Li2AgBiF6 (R3)

This crystal was built from Li2AgBiCl6 (R3) by replacing Cl by F.

Method
Our DFT code relaxed the cell in r2SCAN, with our DFT code's soft PAW datasets, plane waves to 500 eV, Gaussian smearing of 0.02 eV. That geometry also served for the hybrid HSE06 (our DFT code). A copy was also relaxed with PBEsol (our DFT code).

Computing times, on virtual CPUs of a shared AMD EPYC server
Method | k-points | One run
r2SCAN (our DFT code) | 6×6×6 | 47 s on 1 CPU
PBEsol (our DFT code) | 6×6×6 | 33 s on 1 CPU
r2SCAN+D3(BJ) (VASP) | 6×6×6 | not given
HSE06 (our DFT code) | 4×4×4 | 64 s on 1 CPU
DD-RSH-CAM+SOC (our DFT code) | 4×4×4 | 4.3 min on 4 CPUs
One run is the wall time to compute the 10-atom cell from scratch, at fixed geometry with those k-points, plus any analysis of its bands, orbitals and charges, which differs between methods. One run of DD-RSH-CAM+SOC (our DFT code) leaves out the run for its permittivity.

Spin-orbit coupling is left out of the properties listed below, though the crystal holds Bi.

Structure
The crystal is trigonal (R3). Its primitive cell in JSON:
{"lattice_angstrom": [[2.7594, 1.5931, 4.4862], [-2.7594, 1.5931, 4.4862], [0.0, -3.1862, 4.4862]], "species": ["Li", "Li", "F", "F", "F", "F", "F", "F", "Ag", "Bi"], "fractional": [[0.006, 0.006, 0.006], [0.5189, 0.5189, 0.5189], [0.3279, 0.1873, 0.7205], [0.1873, 0.7205, 0.3279], [0.7205, 0.3279, 0.1873], [0.6692, 0.843, 0.2579], [0.843, 0.2579, 0.6692], [0.2579, 0.6692, 0.843], [0.7729, 0.7729, 0.7729], [0.2905, 0.2905, 0.2905]]}

Stability
At 0 K, r2SCAN finds no imaginary vibration at the zone centre.

Properties
Band gap (eV): r2SCAN gives 3.95, HSE06 gives 5.32, PBEsol gives 3.33
Formation energy (eV/atom): r2SCAN gives −2.523, PBEsol gives −2.302
Volume per atom (Å³): r2SCAN gives 11.83, PBEsol gives 12.00
Mean static permittivity: r2SCAN gives 11.6, PBEsol gives 11.9

In r2SCAN the gap is indirect; the valence edge is mainly Ag d. The hybrid DD-RSH-CAM+SOC in our DFT code disagrees on the band gap, giving 7.52 eV. rMS-RPBEl in the program VASP has no result, as its relaxation didn't settle in 14 steps.